Relaxed structures: Mo2CoNi

One point defect at a time was put into Mo2CoNi: Co vacancy; Mo vacancy; Co-on-Mo antisite. The perfect cell has 32 atoms. Its lattice was held, and the atoms relaxed.

A neutral Co vacancy in Mo2CoNi (I4/mmm), 32-atom cell, spin-polarized, relaxed in r2SCAN:
{"group": "P4/mmm", "cell": {"a": 7.488, "c": 7.4}, "sites": [["Co", "1c", 0.5, 0.5, 0], ["Co", "2f", 0, 0.5, 0], ["Co", "4k", 0.2472, 0.2472, 0.5], ["Mo", "8s", 0, 0.2463, 0.243], ["Mo", "8t", 0.2489, 0.5, 0.2521], ["Ni", "1b", 0, 0, 0.5], ["Ni", "1d", 0.5, 0.5, 0.5], ["Ni", "2e", 0, 0.5, 0.5], ["Ni", "4j", 0.2578, 0.2578, 0]]}

A neutral Co vacancy in Mo2CoNi (I4/mmm), 32-atom cell, spin-polarized, relaxed in PBEsol:
{"group": "P4/mmm", "cell": {"a": 7.393, "c": 7.396}, "sites": [["Co", "1c", 0.5, 0.5, 0], ["Co", "2f", 0, 0.5, 0], ["Co", "4k", 0.2481, 0.2481, 0.5], ["Mo", "8s", 0, 0.2466, 0.2428], ["Mo", "8t", 0.2493, 0.5, 0.2521], ["Ni", "1b", 0, 0, 0.5], ["Ni", "1d", 0.5, 0.5, 0.5], ["Ni", "2e", 0, 0.5, 0.5], ["Ni", "4j", 0.2581, 0.2581, 0]]}

A neutral Mo vacancy in Mo2CoNi (I4/mmm), 32-atom cell, spin-polarized, relaxed in r2SCAN:
{"group": "P-4m2", "cell": {"a": 7.488, "c": 7.4}, "sites": [["Co", "4j", 0, 0.25, 0.7532], ["Co", "4k", 0.2499, 0.5, 0.251], ["Mo", "1a", 0, 0, 0], ["Mo", "1c", 0.5, 0.5, 0.5], ["Mo", "1d", 0, 0, 0.5], ["Mo", "2g", 0, 0.5, 0.5], ["Mo", "2g", 0, 0.5, 0.9997], ["Mo", "4h", 0.2582, 0.2582, 0], ["Mo", "4i", 0.2487, 0.2487, 0.5], ["Ni", "4j", 0, 0.2499, 0.2469], ["Ni", "4k", 0.2534, 0.5, 0.7518]]}

A neutral Mo vacancy in Mo2CoNi (I4/mmm), 32-atom cell, spin-polarized, relaxed in PBEsol:
{"group": "P-4m2", "cell": {"a": 7.393, "c": 7.396}, "sites": [["Co", "4j", 0, 0.25, 0.7554], ["Co", "4k", 0.2516, 0.5, 0.2487], ["Mo", "1a", 0, 0, 0], ["Mo", "1c", 0.5, 0.5, 0.5], ["Mo", "1d", 0, 0, 0.5], ["Mo", "2g", 0, 0.5, 0.4967], ["Mo", "2g", 0, 0.5, 0.9978], ["Mo", "4h", 0.2623, 0.2623, 0], ["Mo", "4i", 0.248, 0.248, 0.5], ["Ni", "4j", 0, 0.249, 0.2464], ["Ni", "4k", 0.2502, 0.5, 0.7477]]}

A neutral Co-on-Mo antisite in Mo2CoNi (I4/mmm), 32-atom cell, spin-polarized, relaxed in r2SCAN:
{"group": "P-4m2", "cell": {"a": 7.488, "c": 7.4}, "sites": [["Co", "1b", 0.5, 0.5, 0], ["Co", "4j", 0, 0.2502, 0.7515], ["Co", "4k", 0.2541, 0.5, 0.247], ["Mo", "1a", 0, 0, 0], ["Mo", "1c", 0.5, 0.5, 0.5], ["Mo", "1d", 0, 0, 0.5], ["Mo", "2g", 0, 0.5, 0.0002], ["Mo", "2g", 0, 0.5, 0.5008], ["Mo", "4h", 0.2527, 0.2527, 0], ["Mo", "4i", 0.25, 0.25, 0.5], ["Ni", "4j", 0, 0.2513, 0.2481], ["Ni", "4k", 0.2538, 0.5, 0.7537]]}

A neutral Co-on-Mo antisite in Mo2CoNi (I4/mmm), 32-atom cell, spin-polarized, relaxed in PBEsol:
{"group": "P-4m2", "cell": {"a": 7.393, "c": 7.396}, "sites": [["Co", "1b", 0.5, 0.5, 0], ["Co", "4j", 0, 0.2504, 0.7537], ["Co", "4k", 0.2532, 0.5, 0.2473], ["Mo", "1a", 0, 0, 0], ["Mo", "1c", 0.5, 0.5, 0.5], ["Mo", "1d", 0, 0, 0.5], ["Mo", "2g", 0, 0.5, 0.5003], ["Mo", "2g", 0, 0.5, 0.9991], ["Mo", "4h", 0.2557, 0.2557, 0], ["Mo", "4i", 0.2492, 0.2492, 0.5], ["Ni", "4j", 0, 0.2507, 0.2477], ["Ni", "4k", 0.2543, 0.5, 0.7519]]}
